Relaxed structures: MgCd2Zn3O6

The outermost plane of Cd on both faces of a (10-10) film of MgCd2Zn3O6 was replaced by Cu, Ge or Hg. The film has 24 atoms in its cell. They relaxed, at the in-plane lattice that an earlier step gave it.

A (10-10) film of MgCd2Zn3O6, about 10 Å thick ({11-20} on the underlying hexagonal axes), relaxed in PBE:
24
Lattice="5.8887 0 0 0 5.4737 0 0 0 21.4996" pbc="T T F"
O 2.821 0.788 6.523
Cd 4.762 5.414 6.517
O 4.893 3.296 6.646
Zn 3.148 2.591 6.955
Mg 1.942 0.02 8.102
O 0.128 0.749 8.129
Zn 0.079 2.738 8.198
O 1.962 3.487 8.258
O 2.841 0.749 9.72
Cd 4.914 0.019 9.896
Zn 2.934 2.734 9.917
O 4.908 3.241 9.909
Cd 1.969 0.019 11.604
Zn 5.878 2.734 11.583
O 1.963 3.241 11.591
O 5.786 0.749 11.78
O 4.907 3.487 13.242
Zn 3.023 2.738 13.302
Mg 4.887 0.02 13.397
O 3.073 0.749 13.37
Zn 0.203 2.591 14.545
O 1.949 3.296 14.854
O 5.765 0.788 14.977
Cd 1.817 5.414 14.982

A (10-10) film of MgCd2Zn3O6, about 10 Å thick ({11-20} on the underlying hexagonal axes), with Cu for the outermost Cd, spin-polarized, relaxed in PBE:
24
Lattice="5.8887 0 0 0 5.4737 0 0 0 21.4646" pbc="T T F"
O 3.055 0.872 6.714
O 5.016 3.521 6.697
Cu 4.577 5.314 6.878
Zn 3.317 2.704 6.982
O 0.031 0.688 8.02
Mg 1.895 0.016 8.076
Zn 0.124 2.694 8.165
O 1.982 3.472 8.245
O 2.721 0.708 9.757
Cd 4.807 5.44 9.832
Zn 2.912 2.688 9.918
O 4.896 3.183 9.866
Zn 5.856 2.688 11.547
O 1.952 3.183 11.598
Cd 1.863 5.44 11.632
O 5.665 0.708 11.708
O 4.926 3.472 13.219
Zn 3.068 2.694 13.3
Mg 4.84 0.016 13.389
O 2.975 0.688 13.444
Zn 0.372 2.704 14.483
Cu 1.632 5.314 14.587
O 0.111 0.872 14.751
O 2.072 3.521 14.768

A (10-10) film of MgCd2Zn3O6, about 10 Å thick ({11-20} on the underlying hexagonal axes), with Ge for the outermost Cd, relaxed in PBE:
24
Lattice="5.8887 0 0 0 5.4737 0 0 0 21.4646" pbc="T T F"
Ge 4.953 0.061 6.295
O 3.245 0.732 6.833
O 4.75 3.748 6.927
Zn 3.224 2.614 7.059
O 0.073 0.703 7.93
Mg 1.947 5.434 8.125
Zn 0.031 2.724 8.187
O 1.896 3.42 8.261
Cd 4.817 5.422 9.726
O 2.718 0.65 9.815
Zn 2.856 2.636 9.947
O 4.823 3.156 9.875
Zn 5.8 2.636 11.518
O 5.662 0.65 11.65
O 1.879 3.156 11.589
Cd 1.873 5.422 11.738
O 4.84 3.42 13.204
Zn 2.976 2.724 13.278
Mg 4.891 5.434 13.34
O 3.018 0.703 13.535
Zn 0.28 2.614 14.405
O 1.806 3.748 14.537
O 0.3 0.732 14.632
Ge 2.009 0.061 15.169

A (10-10) film of MgCd2Zn3O6, about 10 Å thick ({11-20} on the underlying hexagonal axes), with Hg for the outermost Cd, relaxed in PBE:
24
Lattice="5.8887 0 0 0 5.4737 0 0 0 21.4646" pbc="T T F"
Hg 4.404 5.164 6.416
O 2.754 0.91 6.494
O 5.088 3.228 6.573
Zn 3.29 2.627 7.003
Mg 1.871 0.058 8.09
O 0.067 0.753 8.118
Zn 0.184 2.7 8.219
O 2.048 3.524 8.24
O 2.808 0.784 9.69
Cd 4.886 0.053 9.87
Zn 2.979 2.755 9.926
O 4.952 3.269 9.875
Zn 0.035 2.755 11.539
Cd 1.942 0.053 11.595
O 2.007 3.269 11.59
O 5.752 0.784 11.775
Zn 3.129 2.7 13.246
O 4.993 3.524 13.224
O 3.012 0.753 13.347
Mg 4.815 0.058 13.374
Zn 0.346 2.627 14.461
O 2.144 3.228 14.892
O 5.699 0.91 14.971
Hg 1.46 5.164 15.049
